Relaxed structures: Pu2O2S

One point defect at a time was put into Pu2O2S: O vacancy; S vacancy; Pu vacancy. The perfect cell has 30 atoms. In each cell the atoms and the lattice relaxed.

Pu2O2S (P-3m1), spin-polarized, relaxed in r2SCAN:
{"group": "P-3m1", "cell": {"a": 3.928, "c": 6.692}, "sites": [["O", "2d", "1/3", "2/3", 0.627], ["Pu", "2d", "1/3", "2/3", 0.2773], ["S", "1a", 0, 0, 0]]}

A neutral Pu vacancy in Pu2O2S (P-3m1), 30-atom cell, spin-polarized, relaxed in PBEsol:
{"group": "P31m", "cell": {"a": 6.58, "c": 13.006}, "sites": [["O", "1a", 0, 0, 0.1777], ["O", "1a", 0, 0, 0.6865], ["O", "2b", "1/3", "2/3", 0.1814], ["O", "2b", "1/3", "2/3", 0.6864], ["O", "3c", 0, 0.6268, 0.3102], ["O", "3c", 0, 0.6674, 0.8151], ["Pu", "1a", 0, 0, 0.8645], ["Pu", "2b", "1/3", "2/3", 0.3634], ["Pu", "2b", "1/3", "2/3", 0.8631], ["Pu", "3c", 0, 0.6681, 0.6348], ["Pu", "3c", 0, 0.6714, 0.1428], ["S", "3c", 0, 0.3353, 0.0001], ["S", "3c", 0, 0.3373, 0.5035]]}
